Relaxed structures: LiCo2Ge

In LiCo2Ge, a fraction x of the Co atoms was replaced by Ni. Every composition used one cell of 12 atoms with 6 of these sites, and the atoms and the lattice relaxed.

LiCo2Ge (I4/mmm), relaxed in r2SCAN (our DFT code):
{"group": "I4/mmm", "cell": {"a": 3.917, "c": 5.541}, "sites": [["Co", "4d", 0, 0.5, 0.25], ["Ge", "2b", 0, 0, 0.5], ["Li", "2a", 0, 0, 0]]}

LiCo2Ge (I4/mmm), relaxed in PBEsol (our DFT code):
{"group": "I4/mmm", "cell": {"a": 3.906, "c": 5.527}, "sites": [["Co", "4d", 0, 0.5, 0.25], ["Ge", "2b", 0, 0, 0.5], ["Li", "2a", 0, 0, 0]]}

LiCo2Ge (I4/mmm), relaxed in LDA (VASP):
{"group": "I4/mmm", "cell": {"a": 3.878, "c": 5.488}, "sites": [["Co", "4d", 0, 0.5, 0.25], ["Ge", "2b", 0, 0, 0.5], ["Li", "2a", 0, 0, 0]]}

LiCo2Ge (started in I4/mmm), relaxed in OFR2 (VASP):
{"group": "Immm", "cell": {"a": 3.908, "b": 3.909, "c": 5.528}, "sites": [["Co", "4j", 0, 0.5, 0.2499], ["Ge", "2c", 0, 0, 0.5], ["Li", "2a", 0, 0, 0]]}

LiCo2Ge (I4/mmm), relaxed in HSE06 (our DFT code):
{"group": "I4/mmm", "cell": {"a": 3.9, "c": 5.512}, "sites": [["Co", "4d", 0, 0.5, 0.25], ["Ge", "2b", 0, 0, 0.5], ["Li", "2a", 0, 0, 0]]}

LiCo2Ge (I4/mmm), relaxed in HISS (our DFT code):
{"group": "I4/mmm", "cell": {"a": 3.874, "c": 5.477}, "sites": [["Co", "4d", 0, 0.5, 0.25], ["Ge", "2b", 0, 0, 0.5], ["Li", "2a", 0, 0, 0]]}

Li3Co4Ni2Ge3 (Imm2), relaxed in PBEsol (our DFT code):
{"group": "Imm2", "cell": {"a": 3.916, "b": 11.744, "c": 5.554}, "sites": [["Co", "2b", 0, 0.5, 0.2471], ["Co", "2b", 0, 0.5, 0.7507], ["Co", "4d", 0, 0.1689, 0.2515], ["Ge", "2a", 0, 0, 0.4938], ["Ge", "4d", 0, 0.3359, 0.5033], ["Li", "2a", 0, 0, 0.0005], ["Li", "4d", 0, 0.3334, 0.9996], ["Ni", "4d", 0, 0.1668, 0.7496]]}

Li3Co4Ni2Ge3 (Imm2), relaxed in HISS (our DFT code):
{"group": "Imm2", "cell": {"a": 3.889, "b": 11.669, "c": 5.509}, "sites": [["Co", "2b", 0, 0.5, 0.2477], ["Co", "2b", 0, 0.5, 0.7506], ["Co", "4d", 0, 0.1688, 0.2513], ["Ge", "2a", 0, 0, 0.4932], ["Ge", "4d", 0, 0.3368, 0.5034], ["Li", "2a", 0, 0, 0.0021], ["Li", "4d", 0, 0.3346, 0.9988], ["Ni", "4d", 0, 0.1674, 0.7497]]}

LiCoNiGe (F-43m), relaxed in r2SCAN (our DFT code):
{"group": "F-43m", "cell": {"a": 5.572}, "sites": [["Co", "4c", 0.25, 0.25, 0.25], ["Ge", "4a", 0, 0, 0], ["Li", "4b", 0, 0, 0.5], ["Ni", "4d", 0.25, 0.25, 0.75]]}

LiCoNiGe (started in F-43m), relaxed in PBEsol (our DFT code):
{"group": "Imm2", "cell": {"a": 3.927, "b": 3.931, "c": 5.557}, "sites": [["Co", "2b", 0, 0.5, 0.25], ["Ge", "2a", 0, 0, 0.5], ["Li", "2a", 0, 0, 0], ["Ni", "2b", 0, 0.5, 0.7499]]}

LiCoNiGe (started in F-43m), relaxed in LDA (VASP):
{"group": "Imm2", "cell": {"a": 3.898, "b": 3.902, "c": 5.513}, "sites": [["Co", "2b", 0, 0.5, 0.75], ["Ge", "2a", 0, 0, 0.5], ["Li", "2a", 0, 0, 0], ["Ni", "2b", 0, 0.5, 0.2501]]}

LiCoNiGe (started in F-43m), relaxed in OFR2 (VASP):
{"group": "Imm2", "cell": {"a": 3.935, "b": 3.938, "c": 5.553}, "sites": [["Co", "2b", 0, 0.5, 0.25], ["Ge", "2a", 0, 0, 0.5], ["Li", "2a", 0, 0, 0], ["Ni", "2b", 0, 0.5, 0.75]]}

LiCoNiGe (started in F-43m), relaxed in HSE06 (our DFT code):
{"group": "Imm2", "cell": {"a": 3.925, "b": 3.927, "c": 5.558}, "sites": [["Co", "2b", 0, 0.5, 0.75], ["Ge", "2a", 0, 0, 0.5], ["Li", "2a", 0, 0, 0], ["Ni", "2b", 0, 0.5, 0.25]]}

LiCoNiGe (started in F-43m), relaxed in HISS (our DFT code):
{"group": "I-4m2", "cell": {"a": 3.904, "c": 5.519}, "sites": [["Co", "2c", 0, 0.5, 0.25], ["Ge", "2b", 0, 0, 0.5], ["Li", "2a", 0, 0, 0], ["Ni", "2d", 0, 0.5, 0.75]]}

Li3CoNi5Ge3 (Imm2), relaxed in PBEsol (our DFT code):
{"group": "Imm2", "cell": {"a": 3.986, "b": 11.954, "c": 5.486}, "sites": [["Co", "2b", 0, 0.5, 0.7502], ["Ge", "2a", 0, 0, 0.4961], ["Ge", "4d", 0, 0.3354, 0.502], ["Li", "2a", 0, 0, 0.9974], ["Li", "4d", 0, 0.3329, 0.0013], ["Ni", "2b", 0, 0.5, 0.2473], ["Ni", "4d", 0, 0.1667, 0.2513], ["Ni", "4d", 0, 0.1681, 0.7499]]}

Li3CoNi5Ge3 (Imm2), relaxed in HISS (our DFT code):
{"group": "Imm2", "cell": {"a": 3.981, "b": 11.955, "c": 5.432}, "sites": [["Co", "2b", 0, 0.5, 0.75], ["Ge", "2a", 0, 0, 0.5002], ["Ge", "4d", 0, 0.3361, 0.5001], ["Li", "2a", 0, 0, 0.9954], ["Li", "4d", 0, 0.3339, 0.0024], ["Ni", "2b", 0, 0.5, 0.2482], ["Ni", "4d", 0, 0.1631, 0.2502], ["Ni", "4d", 0, 0.1714, 0.7504]]}

LiNi2Ge (Immm), relaxed in r2SCAN (our DFT code):
{"group": "Immm", "cell": {"a": 3.968, "b": 3.971, "c": 5.623}, "sites": [["Ge", "2c", 0, 0, 0.5], ["Li", "2a", 0, 0, 0], ["Ni", "4j", 0, 0.5, 0.2498]]}

LiNi2Ge (Immm), relaxed in PBEsol (our DFT code):
{"group": "Immm", "cell": {"a": 3.956, "b": 3.959, "c": 5.603}, "sites": [["Ge", "2c", 0, 0, 0.5], ["Li", "2a", 0, 0, 0], ["Ni", "4j", 0, 0.5, 0.2498]]}

LiNi2Ge (Immm), relaxed in HISS (our DFT code):
{"group": "Immm", "cell": {"a": 3.948, "b": 3.954, "c": 5.579}, "sites": [["Ge", "2c", 0, 0, 0.5], ["Li", "2a", 0, 0, 0], ["Ni", "4j", 0, 0.5, 0.2497]]}
